Computed properties of TiMoCr2C2 (P4mm)

This crystal was modelled from TiWCr2C2 (P4mm; itself made from NbCrN by substitution) by replacing W by Mo.

How was it computed?
Structure relaxed by PBEsol in the program VASP. Relaxed separately: the machine-learned potential SevenNet-0.

Computing times, on virtual CPUs of a shared server
Method | k-points | One run
PBEsol (VASP) | 13×13×6 | 2.7 min on 1 CPU
SevenNet-0 | n/a | under 1 s on 1 CPU
One run is the wall time to compute the 6-atom cell from scratch, at fixed geometry with those k-points, plus any analysis of its bands, orbitals and charges, which differs between methods.

The density of states is a broadened average over interpolated bands, and can be 20% or more from the value at the Fermi level itself. The properties listed below are for a state with no moment on Cr. The formation energy's elemental references include diamond-cubic C.

Where are the atoms?
Tetragonal, P4mm (No. 99), with a = 3.021 Å, c = 6.994 Å
C 1a (0, 0, 0.151), 1b (1/2, 1/2, 0.848)
Ti 1a (0, 0, 0.851)
Cr 1a (0, 0, 0.425), 1b (1/2, 1/2, 0.577)
Mo 1b (1/2, 1/2, 0.148)

What is known of its stability?
At 0 K, SevenNet-0 finds no imaginary vibration in a supercell of 24 atoms.

What does the calculation predict?
Property | Method and value
Formation energy (eV/atom) | PBEsol gives −0.349, SevenNet-0 gives −0.391
Volume per atom (Å³) | PBEsol gives 10.64, SevenNet-0 gives 10.80
Bulk modulus (GPa) | SevenNet-0 gives 300
Density of states at E_F (states/eV per atom) | PBEsol gives 0.63

It has no band gap in PBEsol, and the states at the Fermi level are mainly Cr d and Mo d.